Computed properties of TaIrO6 (P4/mmm)

TaIrO6 was modelled from WIrO6 (P4/mmm; itself made from IrO3 by substitution) by replacing W by Ta.

VASP relaxed the cell in PBE, with PBE PAW potentials (O, Ta_pv, Ir), a 520 eV cutoff, Gaussian smearing of 0.1 eV. A copy was also relaxed with the machine-learned potential SevenNet-0.

Computing times, on virtual CPUs of a shared server
Method | k-points | One run
PBE (VASP) | 9×9×5 | 82 s on 2 CPUs
revTPSS (VASP) | 9×9×5 | 5.8 min on 1 CPU
SevenNet-0 | n/a | under 1 s on 1 CPU
One run is the wall time to compute the 8-atom cell from scratch, at fixed geometry with those k-points, plus any analysis of its bands, orbitals and charges, which differs between methods.

A machine-learned potential finds that this structure, once disturbed, distorts and gains at least 47 meV per atom. The density of states is a broadened average over interpolated bands, and can be 20% or more from the value at the Fermi level itself.

Property | PBE | SevenNet-0
Formation energy (eV/atom) | −1.351 | n/a
Volume per atom (Å³) | 14.47 | 14.61
Bulk modulus (GPa) | n/a | 195
Density of states at E_F (states/eV per atom) | 0.82 | n/a

It has no band gap in PBE, and the states at the Fermi level are mainly O p and Ir d.

At 0 K, SevenNet-0 finds it unstable, with imaginary vibration in a supercell of 32 atoms (down to 109i cm⁻¹).

data_TaIrO6
_symmetry_space_group_name_H-M 'P4/mmm'
_symmetry_Int_Tables_number 123
_cell_length_a 3.869
_cell_length_b 3.869
_cell_length_c 7.733
_cell_angle_alpha 90
_cell_angle_beta 90
_cell_angle_gamma 90
loop_
_atom_site_label
_atom_site_fract_x
_atom_site_fract_y
_atom_site_fract_z
O1 0 0.5 0
O2 0.5 0.5 0.2587
O3 0 0.5 0.5
Ta1 0.5 0.5 0
Ir1 0.5 0.5 0.5